Relaxed structures: Cu3N

Biaxial strain was applied to Cu3N in the (001) plane. Positive strain is tensile. The atoms and the rest of the lattice relaxed, so that the only stress is the imposed one.

Cu3N (Pm-3m), relaxed in PBEsol+U (VASP):
{"group": "Pm-3m", "cell": {"a": 3.751}, "sites": [["Cu", "3c", 0, 0.5, 0.5], ["N", "1b", 0.5, 0.5, 0.5]]}

Cu3N (Pm-3m), relaxed in LAK (VASP):
{"group": "Pm-3m", "cell": {"a": 3.866}, "sites": [["Cu", "3c", 0, 0.5, 0.5], ["N", "1b", 0.5, 0.5, 0.5]]}

Cu3N (Pm-3m), +0.75% biaxial strain in the (001) plane, relaxed in HSE06 (our DFT code):
{"group": "P4/mmm", "cell": {"a": 3.847, "c": 3.806}, "sites": [["Cu", "1c", 0.5, 0.5, 0], ["Cu", "2e", 0, 0.5, 0.5], ["N", "1d", 0.5, 0.5, 0.5]]}

Cu3N (Pm-3m), +0.75% biaxial strain in the (001) plane, relaxed in PBEsol (our DFT code):
{"group": "P4/mmm", "cell": {"a": 3.794, "c": 3.754}, "sites": [["Cu", "1c", 0.5, 0.5, 0], ["Cu", "2e", 0, 0.5, 0.5], ["N", "1d", 0.5, 0.5, 0.5]]}

Cu3N (Pm-3m), +0.75% biaxial strain in the (001) plane, relaxed in r2SCAN (our DFT code):
{"group": "P4/mmm", "cell": {"a": 3.816, "c": 3.775}, "sites": [["Cu", "1c", 0.5, 0.5, 0], ["Cu", "2e", 0, 0.5, 0.5], ["N", "1d", 0.5, 0.5, 0.5]]}

Cu3N (Pm-3m), +0.75% biaxial strain in the (001) plane, relaxed in PBEsol+U (VASP):
{"group": "P4/mmm", "cell": {"a": 3.779, "c": 3.739}, "sites": [["Cu", "1c", 0.5, 0.5, 0], ["Cu", "2e", 0, 0.5, 0.5], ["N", "1d", 0.5, 0.5, 0.5]]}

Cu3N (Pm-3m), +0.75% biaxial strain in the (001) plane, relaxed in LAK (VASP):
{"group": "P4/mmm", "cell": {"a": 3.895, "c": 3.853}, "sites": [["Cu", "1c", 0.5, 0.5, 0], ["Cu", "2e", 0, 0.5, 0.5], ["N", "1d", 0.5, 0.5, 0.5]]}

Cu3N (Pm-3m), +0.75% biaxial strain in the (001) plane, relaxed in HISS (our DFT code):
{"group": "P4/mmm", "cell": {"a": 3.837, "c": 3.796}, "sites": [["Cu", "1c", 0.5, 0.5, 0], ["Cu", "2e", 0, 0.5, 0.5], ["N", "1d", 0.5, 0.5, 0.5]]}

Cu3N (Pm-3m), +0.75% biaxial strain in the (001) plane, relaxed in PBEsol+D3(BJ) (SIESTA):
{"group": "P4/mmm", "cell": {"a": 3.766, "c": 3.727}, "sites": [["Cu", "1c", 0.5, 0.5, 0], ["Cu", "2e", 0, 0.5, 0.5], ["N", "1d", 0.5, 0.5, 0.5]]}

Cu3N (Pm-3m), +1.5% biaxial strain in the (001) plane, relaxed in HSE06 (our DFT code):
{"group": "P4/mmm", "cell": {"a": 3.875, "c": 3.793}, "sites": [["Cu", "1c", 0.5, 0.5, 0], ["Cu", "2e", 0, 0.5, 0.5], ["N", "1d", 0.5, 0.5, 0.5]]}

Cu3N (Pm-3m), +1.5% biaxial strain in the (001) plane, relaxed in PBEsol (our DFT code):
{"group": "P4/mmm", "cell": {"a": 3.822, "c": 3.742}, "sites": [["Cu", "1c", 0.5, 0.5, 0], ["Cu", "2e", 0, 0.5, 0.5], ["N", "1d", 0.5, 0.5, 0.5]]}

Cu3N (Pm-3m), +1.5% biaxial strain in the (001) plane, relaxed in r2SCAN (our DFT code):
{"group": "P4/mmm", "cell": {"a": 3.845, "c": 3.763}, "sites": [["Cu", "1c", 0.5, 0.5, 0], ["Cu", "2e", 0, 0.5, 0.5], ["N", "1d", 0.5, 0.5, 0.5]]}

Cu3N (Pm-3m), +1.5% biaxial strain in the (001) plane, relaxed in PBEsol+U (VASP):
{"group": "P4/mmm", "cell": {"a": 3.807, "c": 3.728}, "sites": [["Cu", "1c", 0.5, 0.5, 0], ["Cu", "2e", 0, 0.5, 0.5], ["N", "1d", 0.5, 0.5, 0.5]]}

Cu3N (Pm-3m), +1.5% biaxial strain in the (001) plane, relaxed in LAK (VASP):
{"group": "P4/mmm", "cell": {"a": 3.924, "c": 3.841}, "sites": [["Cu", "1c", 0.5, 0.5, 0], ["Cu", "2e", 0, 0.5, 0.5], ["N", "1d", 0.5, 0.5, 0.5]]}

Cu3N (Pm-3m), +1.5% biaxial strain in the (001) plane, relaxed in HISS (our DFT code):
{"group": "P4/mmm", "cell": {"a": 3.865, "c": 3.784}, "sites": [["Cu", "1c", 0.5, 0.5, 0], ["Cu", "2e", 0, 0.5, 0.5], ["N", "1d", 0.5, 0.5, 0.5]]}

Cu3N (Pm-3m), +1.5% biaxial strain in the (001) plane, relaxed in PBEsol+D3(BJ) (SIESTA):
{"group": "P4/mmm", "cell": {"a": 3.794, "c": 3.718}, "sites": [["Cu", "1c", 0.5, 0.5, 0], ["Cu", "2e", 0, 0.5, 0.5], ["N", "1d", 0.5, 0.5, 0.5]]}

Cu3N (Pm-3m), +2.25% biaxial strain in the (001) plane, relaxed in HSE06 (our DFT code):
{"group": "P4/mmm", "cell": {"a": 3.904, "c": 3.781}, "sites": [["Cu", "1c", 0.5, 0.5, 0], ["Cu", "2e", 0, 0.5, 0.5], ["N", "1d", 0.5, 0.5, 0.5]]}

Cu3N (Pm-3m), +2.25% biaxial strain in the (001) plane, relaxed in PBEsol (our DFT code):
{"group": "P4/mmm", "cell": {"a": 3.85, "c": 3.731}, "sites": [["Cu", "1c", 0.5, 0.5, 0], ["Cu", "2e", 0, 0.5, 0.5], ["N", "1d", 0.5, 0.5, 0.5]]}

Cu3N (Pm-3m), +2.25% biaxial strain in the (001) plane, relaxed in r2SCAN (our DFT code):
{"group": "P4/mmm", "cell": {"a": 3.873, "c": 3.752}, "sites": [["Cu", "1c", 0.5, 0.5, 0], ["Cu", "2e", 0, 0.5, 0.5], ["N", "1d", 0.5, 0.5, 0.5]]}

Cu3N (Pm-3m), +2.25% biaxial strain in the (001) plane, relaxed in PBEsol+U (VASP):
{"group": "P4/mmm", "cell": {"a": 3.835, "c": 3.718}, "sites": [["Cu", "1c", 0.5, 0.5, 0], ["Cu", "2e", 0, 0.5, 0.5], ["N", "1d", 0.5, 0.5, 0.5]]}

Cu3N (Pm-3m), +2.25% biaxial strain in the (001) plane, relaxed in LAK (VASP):
{"group": "P4/mmm", "cell": {"a": 3.953, "c": 3.832}, "sites": [["Cu", "1c", 0.5, 0.5, 0], ["Cu", "2e", 0, 0.5, 0.5], ["N", "1d", 0.5, 0.5, 0.5]]}

Cu3N (Pm-3m), +2.25% biaxial strain in the (001) plane, relaxed in HISS (our DFT code):
{"group": "P4/mmm", "cell": {"a": 3.894, "c": 3.773}, "sites": [["Cu", "1c", 0.5, 0.5, 0], ["Cu", "2e", 0, 0.5, 0.5], ["N", "1d", 0.5, 0.5, 0.5]]}

Cu3N (Pm-3m), +2.25% biaxial strain in the (001) plane, relaxed in PBEsol+D3(BJ) (SIESTA):
{"group": "P4/mmm", "cell": {"a": 3.822, "c": 3.709}, "sites": [["Cu", "1c", 0.5, 0.5, 0], ["Cu", "2e", 0, 0.5, 0.5], ["N", "1d", 0.5, 0.5, 0.5]]}

Cu3N (Pm-3m), +2.25% biaxial strain in the (001) plane, other dimensions held, relaxed in HSE06 (our DFT code):
{"group": "P4/mmm", "cell": {"a": 3.904, "c": 3.818}, "sites": [["Cu", "1c", 0.5, 0.5, 0], ["Cu", "2e", 0, 0.5, 0.5], ["N", "1d", 0.5, 0.5, 0.5]]}

Cu3N (Pm-3m), +2.25% biaxial strain in the (001) plane, other dimensions held, relaxed in PBEsol (our DFT code):
{"group": "P4/mmm", "cell": {"a": 3.85, "c": 3.766}, "sites": [["Cu", "1c", 0.5, 0.5, 0], ["Cu", "2e", 0, 0.5, 0.5], ["N", "1d", 0.5, 0.5, 0.5]]}

Cu3N (Pm-3m), +2.25% biaxial strain in the (001) plane, other dimensions held, relaxed in r2SCAN (our DFT code):
{"group": "P4/mmm", "cell": {"a": 3.873, "c": 3.788}, "sites": [["Cu", "1c", 0.5, 0.5, 0], ["Cu", "2e", 0, 0.5, 0.5], ["N", "1d", 0.5, 0.5, 0.5]]}

Cu3N (Pm-3m), +2.25% biaxial strain in the (001) plane, other dimensions held, relaxed in PBEsol+U (VASP):
{"group": "P4/mmm", "cell": {"a": 3.835, "c": 3.751}, "sites": [["Cu", "1c", 0.5, 0.5, 0], ["Cu", "2e", 0, 0.5, 0.5], ["N", "1d", 0.5, 0.5, 0.5]]}

Cu3N (Pm-3m), +2.25% biaxial strain in the (001) plane, other dimensions held, relaxed in LAK (VASP):
{"group": "P4/mmm", "cell": {"a": 3.953, "c": 3.866}, "sites": [["Cu", "1c", 0.5, 0.5, 0], ["Cu", "2e", 0, 0.5, 0.5], ["N", "1d", 0.5, 0.5, 0.5]]}

Cu3N (Pm-3m), +2.25% biaxial strain in the (001) plane, other dimensions held, relaxed in HISS (our DFT code):
{"group": "P4/mmm", "cell": {"a": 3.894, "c": 3.808}, "sites": [["Cu", "1c", 0.5, 0.5, 0], ["Cu", "2e", 0, 0.5, 0.5], ["N", "1d", 0.5, 0.5, 0.5]]}

Cu3N (Pm-3m), +2.25% biaxial strain in the (001) plane, other dimensions held, relaxed in PBEsol+D3(BJ) (SIESTA):
{"group": "P4/mmm", "cell": {"a": 3.822, "c": 3.738}, "sites": [["Cu", "1c", 0.5, 0.5, 0], ["Cu", "2e", 0, 0.5, 0.5], ["N", "1d", 0.5, 0.5, 0.5]]}
